Relaxed structures: Mg3Y3Au2Al

In Mg3Y3Au2Al, one Mg atom in 9 was replaced by Ca or Pb. All runs used one cell of 27 atoms, in which the atoms and the lattice relaxed.

Mg3Y3Au2Al (P31m), relaxed in r2SCAN (VASP) (doubtful: the k-mesh, or the interpolation on it, may be too coarse):
{"group": "P31m", "cell": {"a": 7.788, "c": 3.933}, "sites": [["Al", "1a", 0, 0, 0.0002], ["Au", "2b", "1/3", "2/3", 0.4999], ["Mg", "3c", 0, 0.2549, 0.5], ["Y", "3c", 0, 0.5876, 0]]}

Mg3Y3Au2Al (P31m), relaxed in PBEsol (VASP) (doubtful: the k-mesh, or the interpolation on it, may be too coarse):
{"group": "P31m", "cell": {"a": 7.733, "c": 3.892}, "sites": [["Al", "1a", 0, 0, 0.0002], ["Au", "2b", "1/3", "2/3", 0.4999], ["Mg", "3c", 0, 0.2578, 0.5001], ["Y", "3c", 0, 0.5888, 0]]}

Mg3Y3Au2Al (P31m), relaxed in OFR2 (VASP) (doubtful: the k-mesh, or the interpolation on it, may be too coarse):
{"group": "P31m", "cell": {"a": 7.725, "c": 3.899}, "sites": [["Al", "1a", 0, 0, 0.0006], ["Au", "2b", "1/3", "2/3", 0.4992], ["Mg", "3c", 0, 0.256, 0.5007], ["Y", "3c", 0, 0.5882, 0.9996]]}

Ca substituting for Mg in Mg3Y3Au2Al (P31m), 1 in 9, relaxed in r2SCAN (VASP) (doubtful: the k-mesh, or the interpolation on it, may be too coarse):
27
Lattice="-3.847 -6.7859 3.9647 7.8002 -0.0613 3.9647 -3.9554 6.8509 3.9689" pbc="T T T"
Mg -1 -1.73 1.917
Mg 1.998 0.001 1.917
Mg -1.019 1.764 2.061
Y -3.271 -0.068 3.919
Al 0.038 -0.065 3.857
Y 1.694 2.799 3.919
Y -2.381 4.125 3.915
Y -2.263 -3.962 3.965
Y 1.582 -2.741 3.996
Y 4.562 -0.021 3.965
Au 0.043 -4.54 5.912
Au 3.91 -2.307 5.912
Mg -0.953 -1.71 5.947
Mg 1.957 -0.03 5.947
Ca -1.015 1.758 5.944
Au -3.872 -2.238 5.986
Mg -5.769 0.06 6.019
Au 3.874 2.235 5.986
Au -3.961 2.327 5.954
Au -0.035 4.594 5.954
Mg 2.832 5.026 6.019
Al 3.908 -6.769 7.916
Y 1.651 -2.86 7.952
Y -3.214 -0.031 7.982
Y 1.634 2.768 7.982
Al 0.065 -0.113 8.05
Mg -1.023 1.773 9.836

Ca substituting for Mg in Mg3Y3Au2Al (P31m), 1 in 9, relaxed in PBEsol (VASP) (doubtful: the k-mesh, or the interpolation on it, may be too coarse):
27
Lattice="-3.832 -6.746 3.9085 7.7582 -0.0544 3.9085 -3.9273 6.8023 3.9107" pbc="T T T"
Mg -1.014 -1.743 1.879
Mg 2.016 0.007 1.879
Mg -1.027 1.779 2.023
Al 0.035 -0.06 3.784
Y -2.263 -3.941 3.906
Y 1.567 -2.714 3.927
Y -3.24 -0.072 3.863
Y 4.545 -0.011 3.906
Y 1.682 2.77 3.863
Y -2.365 4.096 3.867
Mg 2.894 -5.012 5.791
Au 0.037 -4.503 5.82
Au 3.881 -2.284 5.82
Au -3.851 -2.228 5.905
Mg -0.958 -1.713 5.861
Mg -5.705 0.047 5.943
Mg 1.962 -0.027 5.861
Ca -1.006 1.742 5.859
Au 3.855 2.221 5.905
Au -3.935 2.305 5.87
Au -0.029 4.56 5.87
Mg 2.812 4.964 5.943
Al 3.882 -6.723 7.799
Y 1.631 -2.824 7.84
Y -3.172 -0.037 7.871
Y 1.618 2.729 7.871
Al 0.062 -0.107 7.956

Ca substituting for Mg in Mg3Y3Au2Al (P31m), 1 in 9, relaxed in OFR2 (VASP) (doubtful: the k-mesh, or the interpolation on it, may be too coarse):
27
Lattice="-3.8252 -6.7365 3.9216 7.7466 -0.0555 3.9216 -3.9233 6.7953 3.9253" pbc="T T T"
Mg -1.004 -1.73 1.896
Mg 2 0.005 1.896
Mg -1.019 1.764 2.034
Al 0.036 -0.062 3.807
Y -2.256 -3.937 3.922
Y 1.569 -2.717 3.948
Y -3.243 -0.066 3.878
Y 4.537 -0.015 3.922
Y 1.678 2.776 3.878
Y -2.363 4.093 3.879
Mg 2.903 -5.028 5.806
Au 0.039 -4.502 5.848
Au 3.879 -2.285 5.848
Au -3.849 -2.224 5.92
Mg -0.952 -1.704 5.878
Mg 1.952 -0.028 5.878
Ca -1.005 1.74 5.88
Au 3.851 2.221 5.92
Au -3.928 2.302 5.891
Au -0.029 4.553 5.891
Mg -5.719 0.053 5.956
Mg 2.814 4.979 5.956
Al 3.877 -6.715 7.834
Y 1.633 -2.829 7.863
Y -3.184 -0.032 7.895
Y 1.62 2.741 7.895
Al 0.063 -0.109 7.964

Pb substituting for Mg in Mg3Y3Au2Al (P31m), 1 in 9, relaxed in r2SCAN (VASP) (doubtful: the k-mesh, or the interpolation on it, may be too coarse):
27
Lattice="-3.927 -6.8067 3.8725 7.8583 -0.0025 3.8725 -3.9304 6.8077 3.8709" pbc="T T T"
Mg -1.037 -1.763 1.897
Mg 2.045 0.017 1.897
Mg -1.019 1.766 1.886
Al 0.028 -0.048 3.793
Y -2.329 -3.995 3.887
Y 1.608 -2.785 3.891
Y -3.211 -0.015 3.851
Y 4.624 0.019 3.887
Y 1.618 2.773 3.851
Y -2.326 4.029 3.852
Au 0.008 -4.538 5.797
Au -3.913 -2.256 5.824
Au 3.926 -2.276 5.797
Mg -0.98 -1.769 5.815
Mg -5.788 0.004 5.839
Mg 2.022 -0.036 5.815
Pb -0.982 1.701 5.797
Au -4.051 2.31 5.799
Au 3.91 2.261 5.824
Au 0.025 4.663 5.799
Mg 2.891 5.015 5.839
Mg 2.908 -5.037 5.87
Y 1.602 -2.775 7.748
Y -3.183 0.007 7.749
Y 1.585 2.761 7.749
Al 0.022 -0.039 7.841
Al 0.008 -0.014 11.603

Pb substituting for Mg in Mg3Y3Au2Al (P31m), 1 in 9, relaxed in PBEsol (VASP) (doubtful: the k-mesh, or the interpolation on it, may be too coarse):
27
Lattice="-3.9006 -6.7667 3.8214 7.8105 -0.0054 3.8214 -3.9088 6.7703 3.8194" pbc="T T T"
Mg -1.046 -1.772 1.865
Mg 2.057 0.02 1.865
Mg -1.028 1.78 1.868
Al 0.029 -0.05 3.734
Y -2.32 -3.979 3.832
Y 1.593 -2.759 3.833
Y -3.178 -0.014 3.8
Y 4.606 0.02 3.832
Y 1.601 2.745 3.8
Y -2.319 4.016 3.804
Au 0.008 -4.509 5.72
Au 3.901 -2.261 5.72
Au -3.887 -2.242 5.749
Mg -0.983 -1.772 5.739
Mg 2.027 -0.035 5.739
Pb -0.985 1.706 5.72
Au 3.885 2.245 5.749
Au -4.013 2.294 5.721
Au 0.02 4.622 5.721
Mg 2.877 -4.983 5.786
Mg -5.726 0.004 5.769
Mg 2.86 4.961 5.769
Y 1.587 -2.749 7.648
Y -3.146 0.008 7.65
Y 1.566 2.729 7.65
Al 0.024 -0.042 7.749
Al 0.003 -0.006 11.447

Pb substituting for Mg in Mg3Y3Au2Al (P31m), 1 in 9, relaxed in OFR2 (VASP) (doubtful: the k-mesh, or the interpolation on it, may be too coarse):
27
Lattice="-3.8946 -6.755 3.8352 7.7974 -0.0047 3.8352 -3.9018 6.7581 3.8335" pbc="T T T"
Mg -1.03 -1.752 1.873
Mg 2.032 0.017 1.873
Mg -1.014 1.756 1.865
Y -2.311 -3.968 3.845
Y -3.175 -0.016 3.815
Al 0.027 -0.046 3.763
Y 4.592 0.017 3.845
Y 1.601 2.741 3.815
Y -2.311 4.003 3.812
Y 1.59 -2.754 3.853
Au 0.006 -4.503 5.742
Au 3.897 -2.257 5.742
Pb -0.983 1.702 5.747
Au -4.008 2.292 5.743
Au 0.019 4.617 5.743
Mg 2.876 -4.981 5.807
Au -3.88 -2.241 5.769
Mg -0.979 -1.765 5.766
Mg -5.727 0.005 5.784
Mg 2.018 -0.035 5.766
Au 3.88 2.24 5.769
Mg 2.859 4.963 5.784
Y 1.588 -2.75 7.677
Y -3.152 0.006 7.679
Y 1.571 2.733 7.679
Al 0.021 -0.037 7.772
Al 0.005 -0.009 11.474
